Relaxed structures: Ca2Cu3

The outermost plane of Ca on both faces of a (10-10) film of Ca2Cu3 was replaced by Li, Sr or Eu. The film has 15 atoms in its cell. They relaxed, at the in-plane lattice that an earlier step gave it.

A (10-10) film of Ca2Cu3, about 11 Å thick, relaxed in PBEsol (our DFT code):
15
Lattice="4.092 0 0 0 7.9427 0 0 0 22.4509" pbc="T T F"
Cu 0 7.431 6.608
Ca 0 2.299 6.732
Cu 2.046 0.192 7.611
Cu 0 0.499 8.866
Ca 0 5.651 8.898
Cu 2.046 7.495 10.006
Ca 2.046 2.331 10.087
Cu 0 0 11.225
Cu 2.046 0.447 12.445
Ca 2.046 5.612 12.364
Ca 0 2.292 13.553
Cu 0 7.443 13.585
Cu 2.046 7.75 14.84
Ca 0 5.643 15.719
Cu 0 0.512 15.843

A (10-10) film of Ca2Cu3, about 11 Å thick, relaxed in r2SCAN (our DFT code):
15
Lattice="4.092 0 0 0 7.9427 0 0 0 22.4509" pbc="T T F"
Cu 0 7.435 6.555
Ca 0 2.313 6.674
Cu 2.046 0.17 7.581
Cu 0 0.49 8.839
Ca 0 5.633 8.853
Cu 2.046 7.496 9.994
Ca 2.046 2.345 10.077
Cu 0 0 11.225
Ca 2.046 5.598 12.373
Cu 2.046 0.446 12.457
Ca 0 2.31 13.598
Cu 0 7.453 13.612
Cu 2.046 7.773 14.87
Ca 0 5.629 15.777
Cu 0 0.507 15.896

A (10-10) film of Ca2Cu3, about 11 Å thick, relaxed in WC (SIESTA):
15
Lattice="4.092 0 0 0 7.9427 0 0 0 22.4509" pbc="T T F"
Cu 0 7.417 6.609
Ca 0 2.339 6.782
Cu 2.046 0.211 7.618
Cu 0 0.49 8.868
Ca 0 5.617 8.932
Cu 2.046 7.499 10.011
Ca 2.046 2.361 10.095
Cu 0 0 11.225
Cu 2.046 0.443 12.44
Ca 2.046 5.582 12.356
Ca 0 2.325 13.519
Cu 0 7.452 13.583
Cu 2.046 7.731 14.833
Ca 0 5.604 15.669
Cu 0 0.525 15.842

A (10-10) film of Ca2Cu3, about 11 Å thick, with Li for the outermost Ca, relaxed in PBEsol (our DFT code):
15
Lattice="4.092 0 0 0 7.9427 0 0 0 22.2357" pbc="T T F"
Cu 0 7.562 6.482
Li 0 2.131 6.865
Cu 2.046 0.169 7.549
Ca 0 5.706 8.685
Cu 0 0.535 8.758
Cu 2.046 7.499 9.907
Ca 2.046 2.327 9.986
Cu 0 0 11.118
Ca 2.046 5.616 12.25
Cu 2.046 0.444 12.329
Cu 0 7.407 13.478
Ca 0 2.237 13.55
Cu 2.046 7.774 14.687
Li 0 5.812 15.371
Cu 0 0.38 15.754

A (10-10) film of Ca2Cu3, about 11 Å thick, with Li for the outermost Ca, relaxed in r2SCAN (our DFT code):
15
Lattice="4.092 0 0 0 7.9427 0 0 0 22.2357" pbc="T T F"
Cu 0 7.583 6.433
Li 0 2.155 6.838
Cu 2.046 0.158 7.523
Ca 0 5.685 8.641
Cu 0 0.53 8.732
Cu 2.046 7.502 9.897
Ca 2.046 2.345 9.975
Cu 0 0 11.118
Cu 2.046 0.441 12.339
Ca 2.046 5.598 12.261
Cu 0 7.413 13.504
Ca 0 2.257 13.595
Cu 2.046 7.785 14.713
Li 0 5.787 15.397
Cu 0 0.36 15.802

A (10-10) film of Ca2Cu3, about 11 Å thick, with Sr for the outermost Ca, relaxed in PBEsol (our DFT code):
15
Lattice="4.092 0 0 0 7.9427 0 0 0 22.2357" pbc="T T F"
Sr 0 2.323 6.422
Cu 0 7.289 6.515
Cu 2.046 0.067 7.498
Cu 0 0.468 8.733
Ca 0 5.622 8.851
Cu 2.046 7.484 9.907
Ca 2.046 2.311 9.956
Cu 0 0 11.118
Cu 2.046 0.459 12.329
Ca 2.046 5.632 12.28
Ca 0 2.321 13.384
Cu 0 7.475 13.502
Cu 2.046 7.876 14.737
Cu 0 0.653 15.721
Sr 0 5.62 15.813

A (10-10) film of Ca2Cu3, about 11 Å thick, with Sr for the outermost Ca, relaxed in r2SCAN (our DFT code):
15
Lattice="4.092 0 0 0 7.9427 0 0 0 22.2357" pbc="T T F"
Sr 0 2.34 6.348
Cu 0 7.287 6.464
Cu 2.046 0.044 7.468
Cu 0 0.46 8.705
Ca 0 5.606 8.81
Ca 2.046 2.324 9.948
Cu 2.046 7.487 9.893
Cu 0 0 11.118
Cu 2.046 0.456 12.342
Ca 2.046 5.619 12.287
Ca 0 2.336 13.426
Cu 0 7.482 13.531
Cu 2.046 7.899 14.768
Cu 0 0.656 15.772
Sr 0 5.603 15.888

A (10-10) film of Ca2Cu3, about 11 Å thick, with Sr for the outermost Ca, relaxed in WC (SIESTA):
15
Lattice="4.092 0 0 0 7.9427 0 0 0 22.2357" pbc="T T F"
Sr 0 2.363 6.487
Cu 0 7.266 6.517
Cu 2.046 0.083 7.502
Cu 0 0.451 8.736
Ca 0 5.583 8.891
Cu 2.046 7.484 9.912
Ca 2.046 2.337 9.962
Cu 0 0 11.118
Cu 2.046 0.459 12.323
Ca 2.046 5.606 12.274
Ca 0 2.36 13.345
Cu 0 7.492 13.499
Cu 2.046 7.859 14.733
Cu 0 0.677 15.719
Sr 0 5.579 15.748

A (10-10) film of Ca2Cu3, about 11 Å thick, with Eu for the outermost Ca, spin-polarized, relaxed in PBEsol (our DFT code):
15
Lattice="4.092 0 0 0 7.9427 0 0 0 22.2357" pbc="T T F"
Eu 0 2.287 6.531
Cu 0 7.351 6.51
Cu 2.046 0.147 7.496
Cu 0 0.475 8.753
Ca 0 5.622 8.834
Cu 2.046 7.485 9.906
Ca 2.046 2.316 9.957
Cu 0 0 11.118
Cu 2.046 0.457 12.329
Ca 2.046 5.627 12.279
Ca 0 2.32 13.401
Cu 0 7.468 13.483
Cu 2.046 7.796 14.739
Cu 0 0.592 15.725
Eu 0 5.656 15.705

A (10-10) film of Ca2Cu3, about 11 Å thick, with Eu for the outermost Ca, spin-polarized, relaxed in r2SCAN (our DFT code):
15
Lattice="4.092 0 0 0 7.9427 0 0 0 22.2357" pbc="T T F"
Eu 0 2.323 6.441
Cu 0 7.357 6.45
Cu 2.046 0.103 7.47
Cu 0 0.471 8.721
Ca 0 5.609 8.787
Cu 2.046 7.492 9.894
Ca 2.046 2.339 9.958
Cu 0 0 11.118
Cu 2.046 0.45 12.342
Ca 2.046 5.604 12.278
Ca 0 2.334 13.449
Cu 0 7.472 13.514
Cu 2.046 7.839 14.766
Cu 0 0.586 15.785
Eu 0 5.62 15.795
